Relaxed structures: Ti4WCo3

In Ti4WCo3, a fraction x of the W atoms was replaced by Ta. Every composition used one cell of 16 atoms with 2 of these sites, and the atoms and the lattice relaxed.

Ti4WCo3 (P4/mmm), relaxed in PBEsol:
{"group": "P4/mmm", "cell": {"a": 3.021, "c": 11.758}, "sites": [["Co", "1d", 0.5, 0.5, 0.5], ["Co", "2h", 0.5, 0.5, 0.2643], ["Ti", "2g", 0, 0, 0.1341], ["Ti", "2g", 0, 0, 0.3789], ["W", "1c", 0.5, 0.5, 0]]}

Ti4WCo3 (P4/mmm), relaxed in HSE06:
{"group": "P4/mmm", "cell": {"a": 3.03, "c": 11.855}, "sites": [["Co", "1d", 0.5, 0.5, 0.5], ["Co", "2h", 0.5, 0.5, 0.2669], ["Ti", "2g", 0, 0, 0.1317], ["Ti", "2g", 0, 0, 0.3785], ["W", "1c", 0.5, 0.5, 0]]}

Ti8TaWCo6 (I4/mmm), relaxed in PBEsol:
{"group": "I4/mmm", "cell": {"a": 4.248, "c": 24.024}, "sites": [["Co", "4e", 0, 0, 0.1331], ["Co", "4e", 0, 0, 0.2499], ["Co", "4e", 0, 0, 0.3663], ["Ta", "2a", 0, 0, 0], ["Ti", "8g", 0, 0.5, 0.0716], ["Ti", "8g", 0, 0.5, 0.191], ["W", "2b", 0, 0, 0.5]]}

Ti8TaWCo6 (I4/mmm), relaxed in HSE06:
{"group": "I4/mmm", "cell": {"a": 4.262, "c": 24.217}, "sites": [["Co", "4e", 0, 0, 0.1353], ["Co", "4e", 0, 0, 0.2502], ["Co", "4e", 0, 0, 0.3649], ["Ta", "2a", 0, 0, 0], ["Ti", "8g", 0, 0.5, 0.0711], ["Ti", "8g", 0, 0.5, 0.1908], ["W", "2b", 0, 0, 0.5]]}

Ti4TaCo3 (P4/mmm), relaxed in PBEsol:
{"group": "P4/mmm", "cell": {"a": 2.978, "c": 12.368}, "sites": [["Co", "1d", 0.5, 0.5, 0.5], ["Co", "2h", 0.5, 0.5, 0.2717], ["Ta", "1c", 0.5, 0.5, 0], ["Ti", "2g", 0, 0, 0.1522], ["Ti", "2g", 0, 0, 0.3847]]}

Ti4TaCo3 (P4/mmm), relaxed in HSE06:
{"group": "P4/mmm", "cell": {"a": 2.984, "c": 12.53}, "sites": [["Co", "1d", 0.5, 0.5, 0.5], ["Co", "2h", 0.5, 0.5, 0.2773], ["Ta", "1c", 0.5, 0.5, 0], ["Ti", "2g", 0, 0, 0.1511], ["Ti", "2g", 0, 0, 0.3846]]}
